Tetragonal Mn5Fe3 from first principles

Mn5Fe3 was modelled from Fe (Fm-3m) by replacing 62.5% of the Fe by Mn in an ordered pattern.

The geometry is from PBEsol (VASP, 500 eV cutoff) under symmetry constraints. Values from the machine-learned potential MACE-MPA-0 follow a separate relaxation.

Computing times, on virtual CPUs of a shared server
Method | k-points | One run
PBEsol (VASP) | 11×11×11 | 50 s on 6 CPUs
rSCAN (VASP) | 11×11×11 | 9.4 min on 2 CPUs
MACE-MPA-0 | n/a | under 1 s on 1 CPU
One run is the wall time to compute the 8-atom cell from scratch, at fixed geometry with those k-points, plus any analysis of its bands, orbitals and charges, which differs between methods.

The density of states is a broadened average over interpolated bands, and can be 20% or more from the value at the Fermi level itself. The properties listed below are for a state without spin. A further run found that under PBEsol a magnetic state lies lower, so the missing moment comes from the set-up and isn't that functional's prediction. The formation energy's elemental references include antiferromagnetic fcc Mn.

Property | PBEsol | MACE-MPA-0
Formation energy (eV/atom) | 0.003 | 0.012
Volume per atom (Å³) | 10.15 | 10.78
Bulk modulus (GPa) | n/a | 154
Density of states at E_F (states/eV per atom) | 1.50 | n/a

It has no band gap in PBEsol, and the states at the Fermi level are mainly Mn d and Fe d. The force field MEAM disagrees on the volume per atom, giving 12.18 Å³.

At 0 K, MACE-MPA-0 finds a vibration that is very soft or unstable.

data_Mn5Fe3
_symmetry_space_group_name_H-M 'I4/mmm'
_symmetry_Int_Tables_number 139
_cell_length_a 4.857
_cell_length_b 4.857
_cell_length_c 6.881
_cell_angle_alpha 90
_cell_angle_beta 90
_cell_angle_gamma 90
loop_
_atom_site_label
_atom_site_fract_x
_atom_site_fract_y
_atom_site_fract_z
Mn1 0.25 0.25 0.25
Mn2 0 0 0.5
Fe1 0 0.5 0
Fe2 0 0 0